Cubic Sc2Mn21C6 from first principles

The starting structure is that of Zr2Co21B6 (Fm-3m), with Co replaced by Mn, B replaced by C, and Zr replaced by Sc.

Method
VASP relaxed the atoms and the lattice in PBE, with PBE PAW potentials (C, Sc_sv, Mn_pv), a 520 eV cutoff, Gaussian smearing of 0.1 eV and 5×5×5 k-points along the computed cell's own vectors. The spins are collinear and spin–orbit coupling is left out, so no moment has an orbital part. An atom's moment is the part within a sphere round it, so the atoms' moments needn't add up to the cell's. In a test, such moments on V to Ni lay typically 0.2 to 0.4 μB from measured ordered moments.

Computing times, on virtual CPUs of a shared server
Method | k-points | Work | Runs | Total CPU time
PBE (VASP) | 5×5×5 | 1 cell of 29 atoms, relaxed | 3 | 10 h
A total includes any relaxation, mostly from another method's geometry, and further runs for band edges, spin states, other properties or references, whose cells and meshes can differ.

The PBE formation energy is against the pure elements, each relaxed by the same method, and has no fitted corrections. In a test on known compounds, such values lay typically 0.05 eV per atom from measured enthalpies, and over 0.18 in one case of ten. It doesn't show whether the crystal is stable against other compounds.

Structure
The crystal is cubic, Fm-3m (No. 225), with a = 10.560 Å. These and the sites are of the conventional cell, and the computed one has 29 atoms.

Element | Site | Position | Spin moment in PBE (μB)
C | 24e | 0, 0, 0.2732 | −0.09
Sc | 8c | 1/4, 1/4, 1/4 | −0.06
Mn | 4a | 0, 0, 0 | −1.87
Mn | 32f | 0.1127, 0.1127, 0.3873 | 1.40
Mn | 48h | 0, 0.1669, 0.1669 | 0.83

Results
Net spin moment of the 29-atom cell: PBE gives 18.58 μB
Formation energy: PBE gives −0.070 eV/atom
Volume: PBE gives 10.15 Å³ per atom

In PBE the state given has antiparallel spins that don't cancel, and no gap or one of under 0.1 eV. Its spins started with sizes of 4 μB on Mn. The crystal was relaxed from a start with parallel spins. No other order was tried, so the true one is left open. The relaxation kept the symmetry of the atoms and their starting spins. Any distortions of under 0.02 Å were then averaged out.